Relaxed structures: W3CoB3

One point defect at a time was put into W3CoB3: B vacancy (9-fold site); Co vacancy; B interstitial. The perfect cell has 42 atoms. Its lattice was held, and the atoms relaxed.

W3CoB3 (Cmcm), relaxed in r2SCAN:
{"group": "Cmcm", "cell": {"a": 3.167, "b": 8.412, "c": 10.729}, "sites": [["B", "4c", 0, 0.2914, 0.75], ["B", "8f", 0, 0.4152, 0.6022], ["Co", "4a", 0, 0, 0], ["W", "4c", 0, 0.0015, 0.25], ["W", "8f", 0, 0.2886, 0.1064]]}

W3CoB3 (Cmcm), relaxed in PBEsol:
{"group": "Cmcm", "cell": {"a": 3.16, "b": 8.39, "c": 10.699}, "sites": [["B", "4c", 0, 0.2913, 0.75], ["B", "8f", 0, 0.4152, 0.6021], ["Co", "4a", 0, 0, 0], ["W", "4c", 0, 0.0014, 0.25], ["W", "8f", 0, 0.2885, 0.1065]]}

W3CoB3 (Cmcm), relaxed in r2SCAN+rVV10:
{"group": "Cmcm", "cell": {"a": 3.162, "b": 8.396, "c": 10.71}, "sites": [["B", "4c", 0, 0.2914, 0.75], ["B", "8f", 0, 0.4153, 0.6021], ["Co", "4a", 0, 0, 0], ["W", "4c", 0, 0.0013, 0.25], ["W", "8f", 0, 0.2887, 0.1064]]}

A neutral B vacancy (9-fold site) in W3CoB3 (Cmcm), 42-atom cell, relaxed in r2SCAN:
{"group": "Amm2", "cell": {"a": 10.729, "b": 9.5, "c": 8.412}, "sites": [["B", "2b", 0.5, 0, 0.6239], ["B", "4c", 0.1464, 0, 0.9195], ["B", "4c", 0.3512, 0, 0.7489], ["B", "4d", 0, 0.1697, 0.5424], ["B", "4e", 0.5, 0.1663, 0.1244], ["B", "8f", 0.1467, 0.1668, 0.4194], ["B", "8f", 0.3521, 0.1659, 0.2475], ["Co", "4c", 0.2501, 0, 0.3341], ["Co", "8f", 0.25, 0.1681, 0.8319], ["W", "2a", 0, 0, 0.3347], ["W", "2b", 0.5, 0, 0.3317], ["W", "4c", 0.1432, 0, 0.6247], ["W", "4c", 0.355, 0, 0.0433], ["W", "4d", 0, 0.1659, 0.8355], ["W", "4e", 0.5, 0.167, 0.8311], ["W", "8f", 0.1425, 0.1632, 0.1217], ["W", "8f", 0.3557, 0.1671, 0.5444]]}

A neutral B vacancy (9-fold site) in W3CoB3 (Cmcm), 42-atom cell, relaxed in PBEsol:
{"group": "Amm2", "cell": {"a": 10.699, "b": 9.481, "c": 8.39}, "sites": [["B", "2b", 0.5, 0, 0.6238], ["B", "4c", 0.1465, 0, 0.9191], ["B", "4c", 0.3512, 0, 0.7489], ["B", "4d", 0, 0.1696, 0.5425], ["B", "4e", 0.5, 0.1663, 0.1243], ["B", "8f", 0.1468, 0.1668, 0.4194], ["B", "8f", 0.352, 0.1659, 0.2476], ["Co", "4c", 0.25, 0, 0.334], ["Co", "8f", 0.2499, 0.168, 0.8319], ["W", "2a", 0, 0, 0.3347], ["W", "2b", 0.5, 0, 0.3319], ["W", "4c", 0.1432, 0, 0.6245], ["W", "4c", 0.3551, 0, 0.0434], ["W", "4d", 0, 0.1658, 0.8354], ["W", "4e", 0.5, 0.167, 0.8313], ["W", "8f", 0.1423, 0.1629, 0.1216], ["W", "8f", 0.3557, 0.1671, 0.5446]]}

A neutral B vacancy (9-fold site) in W3CoB3 (Cmcm), 42-atom cell, relaxed in r2SCAN+rVV10:
{"group": "Amm2", "cell": {"a": 10.71, "b": 9.485, "c": 8.396}, "sites": [["B", "2b", 0.5, 0, 0.6238], ["B", "4c", 0.1463, 0, 0.9195], ["B", "4c", 0.3512, 0, 0.749], ["B", "4d", 0, 0.1696, 0.5424], ["B", "4e", 0.5, 0.1663, 0.1243], ["B", "8f", 0.1468, 0.1668, 0.4193], ["B", "8f", 0.352, 0.1659, 0.2476], ["Co", "4c", 0.2501, 0, 0.3341], ["Co", "8f", 0.25, 0.168, 0.8319], ["W", "2a", 0, 0, 0.3345], ["W", "2b", 0.5, 0, 0.3318], ["W", "4c", 0.1433, 0, 0.6247], ["W", "4c", 0.355, 0, 0.0432], ["W", "4d", 0, 0.1658, 0.8355], ["W", "4e", 0.5, 0.167, 0.8312], ["W", "8f", 0.1425, 0.1631, 0.1218], ["W", "8f", 0.3556, 0.1671, 0.5443]]}

A neutral Co vacancy in W3CoB3 (Cmcm), 42-atom cell, relaxed in r2SCAN:
{"group": "C2/m", "cell": {"a": 8.412, "b": 9.5, "c": 10.729, "beta": 90.0}, "sites": [["B", "4i", 0.0844, 0.5, 0.0994], ["B", "4i", 0.0856, 0.5, 0.3963], ["B", "4i", 0.2101, 0.5, 0.2494], ["B", "8j", 0.0856, 0.1677, 0.3978], ["B", "8j", 0.0862, 0.1637, 0.1014], ["B", "8j", 0.21, 0.1676, 0.249], ["Co", "2c", 0, 0, 0.5], ["Co", "4g", 0, 0.3275, 0], ["Co", "4h", 0, 0.3351, 0.5], ["W", "4i", 0.0035, 0, 0.2478], ["W", "4i", 0.2117, 0.5, 0.6073], ["W", "4i", 0.2127, 0.5, 0.8951], ["W", "8j", 0.0022, 0.3335, 0.25], ["W", "8j", 0.2085, 0.1649, 0.8947], ["W", "8j", 0.2107, 0.1666, 0.6072]]}

A neutral Co vacancy in W3CoB3 (Cmcm), 42-atom cell, relaxed in PBEsol:
{"group": "C2/m", "cell": {"a": 8.39, "b": 9.481, "c": 10.699, "beta": 90.0}, "sites": [["B", "4i", 0.0844, 0.5, 0.0994], ["B", "4i", 0.0853, 0.5, 0.3964], ["B", "4i", 0.2102, 0.5, 0.2493], ["B", "8j", 0.0855, 0.163, 0.1007], ["B", "8j", 0.0855, 0.1676, 0.3978], ["B", "8j", 0.21, 0.1676, 0.2488], ["Co", "2c", 0, 0, 0.5], ["Co", "4g", 0, 0.3278, 0], ["Co", "4h", 0, 0.3348, 0.5], ["W", "4i", 0.0033, 0, 0.2479], ["W", "4i", 0.2117, 0.5, 0.6074], ["W", "4i", 0.2125, 0.5, 0.895], ["W", "8j", 0.0021, 0.3334, 0.2499], ["W", "8j", 0.2086, 0.1648, 0.8947], ["W", "8j", 0.2108, 0.1666, 0.6072]]}

A neutral Co vacancy in W3CoB3 (Cmcm), 42-atom cell, relaxed in r2SCAN+rVV10:
{"group": "C2/m", "cell": {"a": 8.396, "b": 9.485, "c": 10.71, "beta": 90.0}, "sites": [["B", "4i", 0.0843, 0.5, 0.0993], ["B", "4i", 0.0854, 0.5, 0.3964], ["B", "4i", 0.2101, 0.5, 0.2494], ["B", "8j", 0.0855, 0.1677, 0.3978], ["B", "8j", 0.0858, 0.1633, 0.101], ["B", "8j", 0.2099, 0.1676, 0.2489], ["Co", "2c", 0, 0, 0.5], ["Co", "4g", 0, 0.3277, 0], ["Co", "4h", 0, 0.335, 0.5], ["W", "4i", 0.0033, 0, 0.2478], ["W", "4i", 0.2116, 0.5, 0.6073], ["W", "4i", 0.2126, 0.5, 0.8951], ["W", "8j", 0.002, 0.3335, 0.2499], ["W", "8j", 0.2085, 0.1649, 0.8947], ["W", "8j", 0.2107, 0.1666, 0.6071]]}

A neutral B interstitial in W3CoB3 (Cmcm), 42-atom cell, relaxed in r2SCAN:
43
Lattice="4.7498 4.2061 0 -4.7498 4.2061 0 0 0 10.7294" pbc="T T T"
B 0 6.826 1.008
W 0 2.43 1.124
B -3.184 4.879 1.079
B 3.184 4.879 1.079
B 0 5.03 1.075
W -1.921 6.674 1.126
W 1.921 6.674 1.126
B 0 6.03 2.623
B -1.528 1.726 2.737
B 1.528 1.726 2.737
W -1.552 4.258 2.683
W 1.552 4.258 2.683
W 0 8.407 2.664
W 0 2.47 4.218
W -1.598 6.661 4.209
W 1.598 6.661 4.209
B -3.173 4.932 4.258
B 3.173 4.932 4.258
B 0 4.956 4.29
Co 0 0.04 5.336
Co -1.584 4.247 5.347
Co 1.584 4.247 5.347
B -3.167 3.536 6.43
B 0 3.539 6.43
B 3.167 3.536 6.43
W -1.587 1.825 6.485
W 1.587 1.825 6.485
W 0 6.035 6.475
W 0 0.03 8.001
B 0 2.509 8.001
W -1.575 4.254 8.015
W 1.575 4.254 8.015
B -1.589 6.709 8.014
B 1.589 6.709 8.014
W -1.566 1.821 9.541
W 1.566 1.821 9.541
B 0 3.532 9.578
B -3.133 3.571 9.563
B 3.133 3.571 9.563
W 0 6.061 9.556
Co 0 0.024 10.688
Co -1.533 4.277 10.685
Co 1.533 4.277 10.685

A neutral B interstitial in W3CoB3 (Cmcm), 42-atom cell, relaxed in PBEsol:
43
Lattice="4.7403 4.195 0 -4.7403 4.195 0 0 0 10.6987" pbc="T T T"
B 0 6.809 1
W 0 2.424 1.123
B -3.177 4.863 1.076
B 3.177 4.863 1.076
B 0 5.016 1.07
W -1.921 6.656 1.124
W 1.921 6.656 1.124
B 0 6.017 2.614
B -1.524 1.722 2.729
B 1.524 1.722 2.729
W -1.545 4.247 2.677
W 1.545 4.247 2.677
W 0 8.383 2.655
W 0 2.462 4.207
B -3.166 4.918 4.247
B 3.166 4.918 4.247
W -1.595 6.643 4.196
W 1.595 6.643 4.196
B 0 4.946 4.278
Co 0 0.039 5.321
Co -1.58 4.236 5.332
Co 1.58 4.236 5.332
B -3.16 3.527 6.411
B 0 3.529 6.411
B 3.16 3.527 6.411
W -1.584 1.82 6.467
W 1.584 1.82 6.467
W 0 6.02 6.457
W 0 0.031 7.978
B 0 2.501 7.979
W -1.571 4.244 7.993
W 1.571 4.244 7.993
B -1.586 6.69 7.992
B 1.586 6.69 7.992
W -1.563 1.817 9.513
W 1.563 1.817 9.513
B -3.127 3.562 9.537
B 3.127 3.562 9.537
W 0 6.044 9.529
B 0 3.524 9.552
Co 0 0.027 10.653
Co -1.533 4.266 10.654
Co 1.533 4.266 10.654

A neutral B interstitial in W3CoB3 (Cmcm), 42-atom cell, relaxed in r2SCAN+rVV10:
43
Lattice="4.7425 4.1979 0 -4.7425 4.1979 0 0 0 10.7099" pbc="T T T"
B 0 6.813 1.005
W 0 2.427 1.121
B -3.179 4.868 1.076
B 3.179 4.868 1.076
B 0 5.018 1.073
W -1.919 6.661 1.123
W 1.919 6.661 1.123
B 0 6.019 2.619
B -1.525 1.724 2.732
B 1.525 1.724 2.732
W -1.549 4.249 2.678
W 1.549 4.249 2.678
W 0 8.39 2.659
W 0 2.466 4.212
W -1.595 6.649 4.202
W 1.595 6.649 4.202
B -3.168 4.922 4.251
B 0 4.946 4.282
B 3.168 4.922 4.251
Co 0 0.04 5.326
Co -1.582 4.239 5.338
Co 1.582 4.239 5.338
B -3.162 3.53 6.418
B 0 3.533 6.418
B 3.162 3.53 6.418
W -1.585 1.821 6.473
W 1.585 1.821 6.473
W 0 6.022 6.463
W 0 0.031 7.986
B 0 2.503 7.987
W -1.572 4.246 8.001
W 1.572 4.246 8.001
B -1.586 6.695 7.999
B 1.586 6.695 7.999
W -1.564 1.817 9.524
W 1.564 1.817 9.524
B -3.128 3.564 9.547
B 3.128 3.564 9.547
W 0 6.047 9.539
B 0 3.526 9.562
Co 0 0.025 10.668
Co -1.531 4.269 10.665
Co 1.531 4.269 10.665
